Relaxed structures: RbIn4

One point defect at a time was put into RbIn4: In-on-Rb antisite; In vacancy (4-fold site); In vacancy (5-fold site). The perfect cell has 25 atoms. Its lattice was held, and the atoms relaxed.

RbIn4 (I4/mmm), relaxed in r2SCAN:
{"group": "I4/mmm", "cell": {"a": 4.928, "c": 12.754}, "sites": [["In", "4d", 0, 0.5, 0.25], ["In", "4e", 0, 0, 0.3859], ["Rb", "2a", 0, 0, 0]]}

RbIn4 (I4/mmm), relaxed in PBEsol:
{"group": "I4/mmm", "cell": {"a": 4.872, "c": 12.698}, "sites": [["In", "4d", 0, 0.5, 0.25], ["In", "4e", 0, 0, 0.3864], ["Rb", "2a", 0, 0, 0]]}

A neutral In-on-Rb antisite in RbIn4 (I4/mmm), 25-atom cell, relaxed in r2SCAN:
{"group": "I4/m", "cell": {"a": 11.02, "c": 12.754}, "sites": [["In", "2a", 0, 0, 0], ["In", "4d", 0, 0.5, 0.25], ["In", "4e", 0, 0, 0.3866], ["In", "16i", 0.0966, 0.2933, 0.1133], ["In", "16i", 0.1011, 0.8002, 0.2522], ["Rb", "8h", 0.0987, 0.3008, 0.5]]}

A neutral In-on-Rb antisite in RbIn4 (I4/mmm), 25-atom cell, relaxed in PBEsol:
{"group": "I4/m", "cell": {"a": 10.894, "c": 12.698}, "sites": [["In", "2a", 0, 0, 0], ["In", "4d", 0, 0.5, 0.25], ["In", "4e", 0, 0, 0.3872], ["In", "16i", 0.096, 0.2921, 0.1128], ["In", "16i", 0.1012, 0.7999, 0.2529], ["Rb", "8h", 0.0985, 0.3009, 0.5]]}

A neutral In vacancy (4-fold site) in RbIn4 (I4/mmm), 25-atom cell, relaxed in r2SCAN:
{"group": "I-4", "cell": {"a": 11.02, "c": 12.754}, "sites": [["In", "2d", 0, 0.5, 0.75], ["In", "4e", 0, 0, 0.1141], ["In", "8g", 0.0867, 0.7957, 0.7516], ["In", "8g", 0.0984, 0.7977, 0.2507], ["In", "8g", 0.1056, 0.3008, 0.6102], ["In", "8g", 0.1079, 0.2888, 0.3783], ["Rb", "2b", 0, 0, 0.5], ["Rb", "8g", 0.0973, 0.3044, 0.0082]]}

A neutral In vacancy (4-fold site) in RbIn4 (I4/mmm), 25-atom cell, relaxed in PBEsol:
{"group": "I-4", "cell": {"a": 10.894, "c": 12.698}, "sites": [["In", "2d", 0, 0.5, 0.75], ["In", "4e", 0, 0, 0.1139], ["In", "8g", 0.0888, 0.7956, 0.7512], ["In", "8g", 0.0994, 0.7987, 0.2511], ["In", "8g", 0.1043, 0.3011, 0.6091], ["In", "8g", 0.1057, 0.2924, 0.378], ["Rb", "2b", 0, 0, 0.5], ["Rb", "8g", 0.0981, 0.3031, 0.0071]]}

A neutral In vacancy (5-fold site) in RbIn4 (I4/mmm), 25-atom cell, relaxed in r2SCAN:
{"group": "I4", "cell": {"a": 11.02, "c": 12.754}, "sites": [["In", "2a", 0, 0, 0.8526], ["In", "4b", 0, 0.5, 0.4434], ["In", "8c", 0.0903, 0.2957, 0.3096], ["In", "8c", 0.0934, 0.8164, 0.4552], ["In", "8c", 0.1037, 0.3054, 0.0805], ["In", "8c", 0.1094, 0.7827, 0.9502], ["Rb", "2a", 0, 0, 0.1863], ["Rb", "8c", 0.0969, 0.2891, 0.7015]]}

A neutral In vacancy (5-fold site) in RbIn4 (I4/mmm), 25-atom cell, relaxed in PBEsol:
{"group": "I4", "cell": {"a": 10.894, "c": 12.698}, "sites": [["In", "2a", 0, 0, 0.8444], ["In", "4b", 0, 0.5, 0.4438], ["In", "8c", 0.0906, 0.2951, 0.3097], ["In", "8c", 0.0931, 0.8168, 0.4568], ["In", "8c", 0.1034, 0.305, 0.0812], ["In", "8c", 0.1085, 0.7847, 0.9498], ["Rb", "2a", 0, 0, 0.1856], ["Rb", "8c", 0.0971, 0.29, 0.7014]]}
